CrGa3Al2 (R-3c)

The starting structure is that of MoAl5 (R-3c), with Mo replaced by Cr, and the Al on one of its sites replaced by Ga.

Method
VASP relaxed the atoms and the lattice in PBE, with PBE PAW potentials (Al, Cr_pv, Ga_d), a 520 eV cutoff, Gaussian smearing of 0.1 eV and 6×6×6 k-points along the computed cell's own vectors. The spins are collinear and spin–orbit coupling is left out, so no moment has an orbital part. An atom's moment is the part within a sphere round it, so the atoms' moments needn't add up to the cell's.

Computing times, on virtual CPUs of a shared server
Method | k-points | Work | Runs | Total CPU time
PBE (VASP) | 6×6×6 | 1 cell of 12 atoms, relaxed | 7 | 6.1 h
A total includes any relaxation, mostly from another method's geometry, and further runs for band edges, spin states, other properties or references, whose cells and meshes can differ.

The PBE formation energy is against the pure elements, each relaxed by the same method, and has no fitted corrections. In a test on known compounds, such values lay typically 0.05 eV per atom from measured enthalpies, and over 0.18 in one case of ten. It doesn't show whether the crystal is stable against other compounds.

Structure
The crystal is trigonal, R-3c (No. 167, hexagonal axes), with a = 4.979 Å, c = 25.354 Å. These and the sites are of the conventional cell, and the computed one has 12 atoms.

Element | Site | Position | Spin moment in PBE (μB)
Al | 12c | 0, 0, 0.1721 | 0.00
Cr | 6b | 0, 0, 0 | 0.00
Ga | 18e | 0, 0.3662, 1/4 | 0.00

Results
Property | Method and value
Net spin moment of the 12-atom cell | PBE gives 0.00 μB
Formation energy | PBE gives −0.020 eV/atom
Volume | PBE gives 15.12 Å³ per atom

In PBE the state given has no atom with a moment of 0.1 μB or more, and no gap or one of under 0.1 eV. Its spins started with sizes of 3 μB on Cr. The crystal was first relaxed from a start with parallel spins, and two other patterns of signs were then tried at that geometry. Both ended with much the same moments as the first. An order that wasn't tried may lie lower. The relaxation kept the symmetry of the atoms and their starting spins. Any distortions of under 0.02 Å were then averaged out.